Relaxed structures: TaW4Mo

In TaW4Mo, every Mo atom was replaced by Ti, Nb or Ru. Each began in the structure of TaW4Mo, and the atoms and the lattice relaxed within its symmetry.

TaW4Mo (Cmm2), relaxed in PBEsol (our DFT code):
{"group": "Cmm2", "cell": {"a": 3.166, "b": 4.49, "c": 13.42}, "sites": [["Mo", "2a", 0, 0, 0.6706], ["Ta", "2b", 0, 0.5, 0.5009], ["W", "2a", 0, 0, 0.3298], ["W", "2a", 0, 0, 0.9995], ["W", "2b", 0, 0.5, 0.1651], ["W", "2b", 0, 0.5, 0.834]]}

TaW4Mo (Cmm2), relaxed in vdW-DF2 (VASP):
{"group": "Cmm2", "cell": {"a": 3.258, "b": 4.625, "c": 13.81}, "sites": [["Mo", "2a", 0, 0, 0.6706], ["Ta", "2b", 0, 0.5, 0.5007], ["W", "2a", 0, 0, 0.3296], ["W", "2a", 0, 0, 0.9996], ["W", "2b", 0, 0.5, 0.1651], ["W", "2b", 0, 0.5, 0.8343]]}

TaW4Ti (Cmm2), relaxed in PBEsol (our DFT code):
{"group": "Cmm2", "cell": {"a": 3.165, "b": 4.498, "c": 13.505}, "sites": [["Ta", "2b", 0, 0.5, 0.498], ["Ti", "2a", 0, 0, 0.6724], ["W", "2a", 0, 0, 0.0005], ["W", "2a", 0, 0, 0.3277], ["W", "2b", 0, 0.5, 0.1643], ["W", "2b", 0, 0.5, 0.8372]]}

TaW4Ti (Cmm2), relaxed in vdW-DF2 (VASP):
{"group": "Cmm2", "cell": {"a": 3.257, "b": 4.632, "c": 13.886}, "sites": [["Ta", "2b", 0, 0.5, 0.4985], ["Ti", "2a", 0, 0, 0.6724], ["W", "2a", 0, 0, 0.0004], ["W", "2a", 0, 0, 0.3278], ["W", "2b", 0, 0.5, 0.1641], ["W", "2b", 0, 0.5, 0.8368]]}

TaW4Nb (Cmm2), relaxed in PBEsol (our DFT code):
{"group": "Cmm2", "cell": {"a": 3.177, "b": 4.516, "c": 13.581}, "sites": [["Nb", "2a", 0, 0, 0.6716], ["Ta", "2b", 0, 0.5, 0.4946], ["W", "2a", 0, 0, 0.0021], ["W", "2a", 0, 0, 0.3268], ["W", "2b", 0, 0.5, 0.1647], ["W", "2b", 0, 0.5, 0.8402]]}

TaW4Nb (Cmm2), relaxed in vdW-DF2 (VASP):
{"group": "Cmm2", "cell": {"a": 3.269, "b": 4.656, "c": 13.97}, "sites": [["Nb", "2a", 0, 0, 0.6716], ["Ta", "2b", 0, 0.5, 0.4945], ["W", "2a", 0, 0, 0.0022], ["W", "2a", 0, 0, 0.3267], ["W", "2b", 0, 0.5, 0.1646], ["W", "2b", 0, 0.5, 0.8403]]}

TaW4Ru (Cmm2), unstable to distortion according to a learned potential, relaxed in PBEsol (our DFT code):
{"group": "Cmm2", "cell": {"a": 3.163, "b": 4.483, "c": 13.213}, "sites": [["Ru", "2a", 0, 0, 0.6702], ["Ta", "2b", 0, 0.5, 0.5061], ["W", "2a", 0, 0, 0.3324], ["W", "2a", 0, 0, 0.9971], ["W", "2b", 0, 0.5, 0.1651], ["W", "2b", 0, 0.5, 0.8291]]}

TaW4Ru (Cmm2), unstable to distortion according to a learned potential, relaxed in vdW-DF2 (VASP):
{"group": "Cmm2", "cell": {"a": 3.256, "b": 4.626, "c": 13.607}, "sites": [["Ru", "2a", 0, 0, 0.6701], ["Ta", "2b", 0, 0.5, 0.5053], ["W", "2a", 0, 0, 0.3321], ["W", "2a", 0, 0, 0.9974], ["W", "2b", 0, 0.5, 0.1651], ["W", "2b", 0, 0.5, 0.8301]]}
